Relaxed structures: Pt2Al3

In Pt2Al3, every Pt atom was replaced by Co, Ru, Rh or Ir. Each began in the structure of Pt2Al3, and the atoms and the lattice relaxed within its symmetry.

Pt2Al3 (P-3m1), relaxed in optB88-vdW (VASP):
{"group": "P-3m1", "cell": {"a": 4.231, "c": 5.256}, "sites": [["Al", "1a", 0, 0, 0], ["Al", "2d", "1/3", "2/3", 0.6474], ["Pt", "2d", "1/3", "2/3", 0.1703]]}

Co2Al3 (P-3m1), relaxed in r2SCAN+rVV10 (our DFT code):
{"group": "P-3m1", "cell": {"a": 3.985, "c": 4.828}, "sites": [["Al", "1a", 0, 0, 0], ["Al", "2d", "1/3", "2/3", 0.645], ["Co", "2d", "1/3", "2/3", 0.1414]]}

Ru2Al3 (P-3m1), relaxed in r2SCAN+rVV10 (our DFT code):
{"group": "P-3m1", "cell": {"a": 4.179, "c": 5.037}, "sites": [["Al", "1a", 0, 0, 0], ["Al", "2d", "1/3", "2/3", 0.6473], ["Ru", "2d", "1/3", "2/3", 0.1551]]}

Rh2Al3 (P-3m1), relaxed in r2SCAN+rVV10 (our DFT code):
{"group": "P-3m1", "cell": {"a": 4.151, "c": 5.085}, "sites": [["Al", "1a", 0, 0, 0], ["Al", "2d", "1/3", "2/3", 0.6459], ["Rh", "2d", "1/3", "2/3", 0.1567]]}

Ir2Al3 (P-3m1), relaxed in r2SCAN+rVV10 (our DFT code):
{"group": "P-3m1", "cell": {"a": 4.171, "c": 5.11}, "sites": [["Al", "1a", 0, 0, 0], ["Al", "2d", "1/3", "2/3", 0.6416], ["Ir", "2d", "1/3", "2/3", 0.1561]]}

Ir2Al3 (P-3m1), relaxed in HSE06 (our DFT code):
{"group": "P-3m1", "cell": {"a": 4.17, "c": 5.114}, "sites": [["Al", "1a", 0, 0, 0], ["Al", "2d", "1/3", "2/3", 0.6409], ["Ir", "2d", "1/3", "2/3", 0.1547]]}

Rh2Al3 (P-3m1), held on the lattice of Pt2Al3, relaxed in r2SCAN (our DFT code):
{"group": "P-3m1", "cell": {"a": 4.209, "c": 5.195}, "sites": [["Al", "1a", 0, 0, 0], ["Al", "2d", "1/3", "2/3", 0.6465], ["Rh", "2d", "1/3", "2/3", 0.1565]]}

Rh2Al3 (P-3m1), held on the lattice of Pt2Al3, relaxed in PBEsol (our DFT code):
{"group": "P-3m1", "cell": {"a": 4.203, "c": 5.187}, "sites": [["Al", "1a", 0, 0, 0], ["Al", "2d", "1/3", "2/3", 0.6464], ["Rh", "2d", "1/3", "2/3", 0.1553]]}

Rh2Al3 (P-3m1), held on the lattice of Pt2Al3, relaxed in r2SCAN+rVV10 (our DFT code):
{"group": "P-3m1", "cell": {"a": 4.199, "c": 5.185}, "sites": [["Al", "1a", 0, 0, 0], ["Al", "2d", "1/3", "2/3", 0.6462], ["Rh", "2d", "1/3", "2/3", 0.1563]]}

Rh2Al3 (P-3m1), held on the lattice of Pt2Al3, relaxed in HSE06 (our DFT code):
{"group": "P-3m1", "cell": {"a": 4.209, "c": 5.182}, "sites": [["Al", "1a", 0, 0, 0], ["Al", "2d", "1/3", "2/3", 0.6469], ["Rh", "2d", "1/3", "2/3", 0.1561]]}
